Relaxed structures: GeS2

In GeS2, one Ge atom in 8 was replaced by Co or Cd. All runs used one cell of 24 atoms, in which the atoms and the lattice relaxed.

Co substituting for Ge in GeS2 (P42/nmc), 1 in 8, spin-polarized, relaxed in r2SCAN+D3(BJ) (VASP):
{"group": "I-4m2", "cell": {"a": 6.922, "c": 21.857}, "sites": [["Co", "2a", 0, 0, 0], ["Ge", "2b", 0, 0, 0.5], ["Ge", "4f", 0, 0.5, 0.0008], ["Ge", "8h", 0.2499, 0.2501, 0.25], ["S", "8i", 0, 0.2444, 0.0615], ["S", "8i", 0, 0.2488, 0.5648], ["S", "8i", 0, 0.2495, 0.8144], ["S", "8i", 0, 0.2507, 0.3145]]}

Co substituting for Ge in GeS2 (P42/nmc), 1 in 8, spin-polarized, relaxed in rev-vdW-DF2 (VASP):
{"group": "I-4m2", "cell": {"a": 6.976, "c": 21.457}, "sites": [["Co", "2a", 0, 0, 0], ["Ge", "2b", 0, 0, 0.5], ["Ge", "4f", 0, 0.5, 0.0005], ["Ge", "8h", 0.2498, 0.2502, 0.25], ["S", "8i", 0, 0.2398, 0.0625], ["S", "8i", 0, 0.2486, 0.5671], ["S", "8i", 0, 0.2493, 0.8166], ["S", "8i", 0, 0.2509, 0.3168]]}

Cd substituting for Ge in GeS2 (P42/nmc), 1 in 8, relaxed in r2SCAN+D3(BJ) (VASP):
{"group": "I-4m2", "cell": {"a": 6.959, "c": 22.299}, "sites": [["Cd", "2a", 0, 0, 0], ["Ge", "2b", 0, 0, 0.5], ["Ge", "4f", 0, 0.5, 0.0104], ["Ge", "8h", 0.2492, 0.2508, 0.75], ["S", "8i", 0, 0.2496, 0.3128], ["S", "8i", 0, 0.2508, 0.8134], ["S", "8i", 0, 0.258, 0.5597], ["S", "8i", 0, 0.2629, 0.0733]]}

Cd substituting for Ge in GeS2 (P42/nmc), 1 in 8, relaxed in rev-vdW-DF2 (VASP):
{"group": "I-4m2", "cell": {"a": 7.01, "c": 21.998}, "sites": [["Cd", "2a", 0, 0, 0], ["Ge", "2b", 0, 0, 0.5], ["Ge", "4f", 0, 0.5, 0.0105], ["Ge", "8h", 0.2492, 0.2508, 0.75], ["S", "8i", 0, 0.25, 0.3147], ["S", "8i", 0, 0.2509, 0.8154], ["S", "8i", 0, 0.2577, 0.5616], ["S", "8i", 0, 0.2622, 0.0749]]}
